Relaxed structures: Ce2Ni2Sn

Films of Ce2Ni2Sn with (010) faces were cut to different thicknesses. Each has the bulk's composition, and bare surfaces. The in-plane lattice was held at the bulk's, and all atoms relaxed.

The (010) surface of Ce2Ni2Sn (Immm), 5.8 Å film, spin-polarized, relaxed in PBEsol:
10
Lattice="7.7106 0 0 0 4.3865 0 0 0 18.3564" pbc="T T F"
Ni 0 0 6.975
Sn 3.855 0 7.614
Ce 1.492 2.193 7.758
Ce 6.218 2.193 7.758
Ni 3.855 2.193 9.062
Ni 0 0 9.294
Ce 2.363 0 10.598
Ce 5.348 0 10.598
Sn 0 2.193 10.743
Ni 3.855 2.193 11.381

The (010) surface of Ce2Ni2Sn (Immm), 8.6 Å film, spin-polarized, relaxed in PBEsol:
15
Lattice="7.7106 0 0 0 4.3865 0 0 0 21.2383" pbc="T T F"
Ni 0 0 7.028
Sn 3.855 0 7.724
Ce 1.492 2.193 7.676
Ce 6.219 2.193 7.676
Ni 0 0 9.303
Ni 3.855 2.193 9.346
Ce 2.402 0 10.619
Ce 5.309 0 10.619
Sn 0 2.193 10.619
Ni 0 0 11.936
Ni 3.855 2.193 11.892
Sn 3.855 0 13.514
Ce 1.492 2.193 13.562
Ce 6.219 2.193 13.562
Ni 0 0 14.21

The (010) surface of Ce2Ni2Sn (Immm), 11.5 Å film, spin-polarized, relaxed in PBEsol:
20
Lattice="7.7106 0 0 0 4.3865 0 0 0 24.1202" pbc="T T F"
Ni 0 0 7.108
Sn 3.855 0 7.7
Ce 1.489 2.193 7.702
Ce 6.222 2.193 7.702
Ni 3.855 2.193 9.328
Ni 0 0 9.387
Ce 2.377 0 10.585
Ce 5.333 0 10.585
Sn 0 2.193 10.692
Ni 3.855 2.193 11.863
Ni 0 0 12.257
Sn 3.855 0 13.428
Ce 1.478 2.193 13.535
Ce 6.232 2.193 13.535
Ni 3.855 2.193 14.734
Ni 0 0 14.793
Ce 2.366 0 16.418
Ce 5.344 0 16.418
Sn 0 2.193 16.42
Ni 3.855 2.193 17.012
